Relaxed structures: BaCa4Te5

Films of BaCa4Te5 were cut with (100) or (110) faces. Each has the bulk's composition, and bare surfaces. Indices refer to the conventional cell of the ordered crystal (C2/m). On the cubic axes of the simpler crystal in which Ca and Ba aren't told apart, (100) is of the type {211} and (110) is of the type {321}. The in-plane lattice was held at the bulk's, and all atoms relaxed.

The (100) surface of BaCa4Te5 (C2/m), 13.1 Å film, relaxed in HSE06 (VASP):
20
Lattice="4.6052 0 0 0 11.3115 0 0 0 24.9584" pbc="T T F"
Te 2.303 3.58 6.097
Ca 2.303 0.62 6.855
Te 0 9.953 7.557
Ca 0 3.492 8.109
Ba 2.303 7.624 8.718
Te 2.303 1.794 9.687
Te 0 5.632 10.421
Ca 0 11.236 10.635
Te 2.303 9.32 11.717
Ca 2.303 3.855 11.96
Ca 0 7.482 12.998
Te 0 2.017 13.241
Ca 2.303 0.102 14.323
Te 2.303 5.705 14.538
Te 0 9.544 15.272
Ba 0 3.713 16.24
Ca 2.303 7.845 16.849
Te 2.303 1.384 17.401
Ca 0 10.717 18.104
Te 0 7.758 18.862

The (100) surface of BaCa4Te5 (C2/m), 13.1 Å film, relaxed in PBEsol (VASP):
20
Lattice="4.5425 0 0 0 11.1648 0 0 0 24.9584" pbc="T T F"
Te 2.271 3.582 6.2
Ca 2.271 0.627 6.919
Te 0 9.834 7.637
Ca 0 3.439 8.2
Ba 2.271 7.495 8.744
Te 2.271 1.764 9.729
Te 0 5.561 10.457
Ca 0 11.081 10.672
Te 2.271 9.183 11.725
Ca 2.271 3.81 11.971
Ca 0 7.38 12.987
Te 0 2.007 13.233
Ca 2.271 0.109 14.287
Te 2.271 5.63 14.501
Te 0 9.427 15.23
Ba 0 3.695 16.215
Ca 2.271 7.751 16.759
Te 2.271 1.356 17.321
Ca 0 10.563 18.039
Te 0 7.608 18.758

The (100) surface of BaCa4Te5 (C2/m), 13.1 Å film, relaxed in r2SCAN (VASP):
20
Lattice="4.6105 0 0 0 11.3321 0 0 0 24.9584" pbc="T T F"
Te 2.305 3.636 6.12
Ca 2.305 0.645 6.845
Te 0 9.994 7.539
Ca 0 3.505 8.131
Ba 2.305 7.619 8.679
Te 2.305 1.797 9.684
Te 0 5.641 10.427
Ca 0 11.259 10.632
Te 2.305 9.338 11.703
Ca 2.305 3.855 11.969
Ca 0 7.502 12.99
Te 0 2.02 13.255
Ca 2.305 0.099 14.326
Te 2.305 5.717 14.531
Te 0 9.561 15.274
Ba 0 3.739 16.279
Ca 2.305 7.853 16.828
Te 2.305 1.364 17.42
Ca 0 10.713 18.113
Te 0 7.722 18.839

The (110) surface of BaCa4Te5 (C2/m), 8.6 Å film, relaxed in HSE06 (VASP):
20
Lattice="7.9818 0.0003 0 -2.6506 9.976 0 0 0 20.7689" pbc="T T F"
Te 3.611 9.062 6.337
Ca 1.362 3.795 7.057
Te 0.032 6.302 7.306
Ca 5.462 1.455 7.889
Ba -1.403 9.186 7.873
Te 4.028 4.184 8.223
Ca 2.683 7.305 8.73
Te 0.076 2.19 9.247
Ca 6.606 5.052 9.853
Te 4.017 0.002 10.107
Te 5.304 7.843 10.662
Ca 2.715 2.792 10.916
Te 1.263 5.654 11.522
Ca 6.638 0.54 12.039
Te 5.294 3.661 12.546
Ca 3.859 6.389 12.88
Ba 0.092 8.634 12.896
Te 1.307 1.542 13.463
Ca -0.022 4.049 13.711
Te 3.059 8.759 14.432

The (110) surface of BaCa4Te5 (C2/m), 8.6 Å film, relaxed in PBEsol (VASP):
20
Lattice="7.8777 0.0021 0 -2.6137 9.8439 0 0 0 20.7689" pbc="T T F"
Te 3.549 8.918 6.406
Ca 1.328 3.694 7.081
Te 0.027 6.192 7.339
Ca 5.374 1.444 7.917
Ba -1.362 9.067 7.891
Te 3.961 4.15 8.253
Ca 2.642 7.182 8.783
Te 0.062 2.143 9.292
Ca 6.518 4.98 9.865
Te 1.335 9.836 10.116
Te 5.252 7.75 10.653
Ca 2.684 2.763 10.904
Te 1.262 5.597 11.477
Ca 6.559 0.561 11.986
Te 5.241 3.593 12.516
Ca 3.828 6.299 12.852
Ba 0.073 8.517 12.878
Te 1.297 1.549 13.43
Ca -0.004 4.046 13.688
Te 3.039 8.669 14.363

The (110) surface of BaCa4Te5 (C2/m), 8.6 Å film, relaxed in r2SCAN (VASP):
20
Lattice="7.9947 0.001 0 -2.654 9.9936 0 0 0 20.7689" pbc="T T F"
Te 3.601 9.071 6.341
Ca 1.366 3.792 7.038
Te 0.035 6.302 7.304
Ca 5.466 1.46 7.89
Ba -1.394 9.205 7.855
Te 4.032 4.195 8.22
Ca 2.684 7.308 8.741
Te 0.075 2.196 9.242
Ca 6.618 5.06 9.853
Te 4.024 0.003 10.113
Te 5.313 7.856 10.656
Ca 2.719 2.799 10.916
Te 1.268 5.662 11.527
Ca 6.653 0.551 12.028
Te 5.305 3.664 12.549
Ca 3.871 6.399 12.879
Ba 0.082 8.647 12.914
Te 1.307 1.556 13.465
Ca -0.024 4.066 13.731
Te 3.082 8.782 14.427
